Crystal record: TaMnRu2 (P4/mmm)

This crystal was derived from NbMnRu2 (P4/mmm) by replacing Nb by Ta.

How was it computed?
We optimised the atoms and lattice with plane-wave r2SCAN in our DFT code, keeping the symmetry. We then ran optB88-vdW+SOC (VASP) on the result. For comparison we relaxed it with the hybrid HSE06 (our DFT code) and PBEsol (our DFT code).

Computing times, on virtual CPUs of a shared Intel Xeon server
Method | k-points | One run
r2SCAN (our DFT code) | 8×8×11 | 1.9 min on 1 CPU
r2SCAN (VASP) | 8×8×11 | not given
PBEsol (our DFT code) | 8×8×11 | 57 s on 1 CPU
optB88-vdW+SOC (VASP) | 8×8×11 | not given
r2SCAN-L (VASP) | 8×8×11 | not given
r2SCAN (our DFT code, second run) | 8×8×11 | 70 s on 1 CPU
HSE06 (our DFT code) | 7×7×9 | 1.7 min on 4 CPUs
RPA@PBEsol (VASP) | n/a | not given
PBEsol+DMFT (w2dynamics) | 18×14×14 | not given
One run is the wall time to compute the 4-atom cell from scratch, at fixed geometry with those k-points, plus any analysis of its bands, orbitals and charges, which differs between methods. The RPA's time for a cell covers about twenty starts of its program, on the primitive cell and several k-meshes, which count as one run. DMFT's k-points and times are for primitive cells, which can have fewer atoms, and one run covers its bands and all the iterations of its loop.

r2SCAN tends to overstate a metal's moments. The formation energy's elemental references include antiferromagnetic fcc Mn. HSE06 tends to make a metal's bands too wide and its moments too large, so a GGA is often nearer to measurement. The density of states is a broadened average over interpolated bands, and can be 20% or more from the value at the Fermi level itself. Bulk TaMnRu2 was computed with parallel spins. At its relaxed geometry under PBEsol, the lower of two antiparallel starts ends about 30 meV per magnetic atom higher, and no other order was tried.

What does the calculation predict?
Property | r2SCAN | HSE06 | PBEsol | optB88-vdW+SOC
Formation energy (eV/atom) | −0.402 | −0.481 | −0.201 | n/a
Spin moment per atom (μB) | 1.00 | 1.01 | 0.96 | 0.96
Volume per atom (Å³) | 14.67 | 14.74 | 14.27 | n/a
Bulk modulus (GPa) | n/a | n/a | 254 | n/a
Density of states at E_F (states/eV per atom) | 0.45 | 0.33 | 0.47 | 0.55
Shear modulus (GPa) | n/a | n/a | 119 | n/a
Debye temperature from elasticity (K) | n/a | n/a | 419 | n/a

It has no band gap in r2SCAN, and the states at the Fermi level are mainly Ru d. It has none in HSE06 either. Dynamical mean-field theory (PBEsol+DMFT in w2dynamics; U = 6 eV and J = 0.76 eV on Mn d; U = 4.7 eV and J = 0.62 eV on Ru d) describes the paramagnet at 600 K. Such results depend on U and J. The paramagnet is a bad metal, in which d electrons of Mn scatter too strongly to form quasiparticles, so it has no mass enhancement. It has unscreened d moments of up to 3.6 μB.

What is known of its stability?
At 0 K, r2SCAN finds no imaginary vibration at the zone centre. The RPA's numerical error is about 5 meV per atom in a crystal with a clear gap and 15 in one without (40 in a magnetic metal), or at times three times that, so it doesn't resolve smaller differences. Its formation energies count from magnetic elements whose own energies can be 0.1 to 0.2 eV per atom off. In RPA@PBEsol (VASP), at the r2SCAN geometry and so with some strain energy, this crystal's formation energy from the elements is −0.350 eV/atom.

Where are the atoms?
The crystal is tetragonal (P4/mmm). Its primitive cell in extended XYZ format, in Å:
4
Lattice="4.3059 0 0 0 4.3059 0 0 0 3.1655" pbc="T T T"
Mn 2.153 2.153 0
Ta 0 0 0
Ru 0 2.153 1.583
Ru 2.153 0 1.583